Relaxed structures: Ge3SiO8

Biaxial strain was applied to Ge3SiO8 in the (100) plane. Positive strain is tensile. Indices refer to the conventional cell of the ordered crystal (Cmmm). On the tetragonal axes of the simpler crystal in which Si and Ge aren't told apart, (100) is of the type {110}. The atoms and the rest of the lattice relaxed, so that the only stress is the imposed one.

Ge3SiO8 (Cmmm), +0.5% biaxial strain in the (100) plane, relaxed in PBE (VASP):
{"group": "Cmmm", "cell": {"a": 6.227, "b": 6.294, "c": 5.742}, "sites": [["Ge", "2a", 0, 0, 0], ["Ge", "4l", 0, 0.5, 0.2544], ["O", "4g", 0.1929, 0.5, 0], ["O", "4h", 0.2022, 0.5, 0.5], ["O", "8n", 0, 0.1882, 0.2623], ["Si", "2d", 0, 0, 0.5]]}

Ge3SiO8 (Cmmm), +0.5% biaxial strain in the (100) plane, relaxed in r2SCAN (VASP):
{"group": "Cmmm", "cell": {"a": 6.135, "b": 6.197, "c": 5.688}, "sites": [["Ge", "2a", 0, 0, 0], ["Ge", "4l", 0, 0.5, 0.2545], ["O", "4g", 0.1938, 0.5, 0], ["O", "4h", 0.2031, 0.5, 0.5], ["O", "8n", 0, 0.1896, 0.2617], ["Si", "2d", 0, 0, 0.5]]}

Ge3SiO8 (Cmmm), +1% biaxial strain in the (100) plane, relaxed in PBE (VASP):
{"group": "Cmmm", "cell": {"a": 6.217, "b": 6.325, "c": 5.771}, "sites": [["Ge", "2a", 0, 0, 0], ["Ge", "4l", 0, 0.5, 0.2545], ["O", "4g", 0.1927, 0.5, 0], ["O", "4h", 0.2021, 0.5, 0.5], ["O", "8n", 0, 0.1879, 0.2623], ["Si", "2d", 0, 0, 0.5]]}

Ge3SiO8 (Cmmm), +1% biaxial strain in the (100) plane, relaxed in r2SCAN (VASP):
{"group": "Cmmm", "cell": {"a": 6.125, "b": 6.228, "c": 5.717}, "sites": [["Ge", "2a", 0, 0, 0], ["Ge", "4l", 0, 0.5, 0.2546], ["O", "4g", 0.1936, 0.5, 0], ["O", "4h", 0.2029, 0.5, 0.5], ["O", "8n", 0, 0.1894, 0.2617], ["Si", "2d", 0, 0, 0.5]]}

Ge3SiO8 (Cmmm), +1.5% biaxial strain in the (100) plane, relaxed in PBE (VASP):
{"group": "Cmmm", "cell": {"a": 6.208, "b": 6.357, "c": 5.799}, "sites": [["Ge", "2a", 0, 0, 0], ["Ge", "4l", 0, 0.5, 0.2545], ["O", "4g", 0.1925, 0.5, 0], ["O", "4h", 0.2019, 0.5, 0.5], ["O", "8n", 0, 0.1876, 0.2623], ["Si", "2d", 0, 0, 0.5]]}

Ge3SiO8 (Cmmm), +1.5% biaxial strain in the (100) plane, relaxed in r2SCAN (VASP):
{"group": "Cmmm", "cell": {"a": 6.114, "b": 6.259, "c": 5.745}, "sites": [["Ge", "2a", 0, 0, 0], ["Ge", "4l", 0, 0.5, 0.2546], ["O", "4g", 0.1934, 0.5, 0], ["O", "4h", 0.2027, 0.5, 0.5], ["O", "8n", 0, 0.1892, 0.2617], ["Si", "2d", 0, 0, 0.5]]}

Ge3SiO8 (Cmmm), +1.5% biaxial strain in the (100) plane, other dimensions held, relaxed in PBE (VASP):
{"group": "Cmmm", "cell": {"a": 6.238, "b": 6.357, "c": 5.799}, "sites": [["Ge", "2a", 0, 0, 0], ["Ge", "4l", 0, 0.5, 0.2545], ["O", "4g", 0.1923, 0.5, 0], ["O", "4h", 0.2016, 0.5, 0.5], ["O", "8n", 0, 0.1874, 0.2624], ["Si", "2d", 0, 0, 0.5]]}

Ge3SiO8 (Cmmm), +1.5% biaxial strain in the (100) plane, other dimensions held, relaxed in r2SCAN (VASP):
{"group": "Cmmm", "cell": {"a": 6.146, "b": 6.259, "c": 5.745}, "sites": [["Ge", "2a", 0, 0, 0], ["Ge", "4l", 0, 0.5, 0.2546], ["O", "4g", 0.1932, 0.5, 0], ["O", "4h", 0.2025, 0.5, 0.5], ["O", "8n", 0, 0.189, 0.2617], ["Si", "2d", 0, 0, 0.5]]}
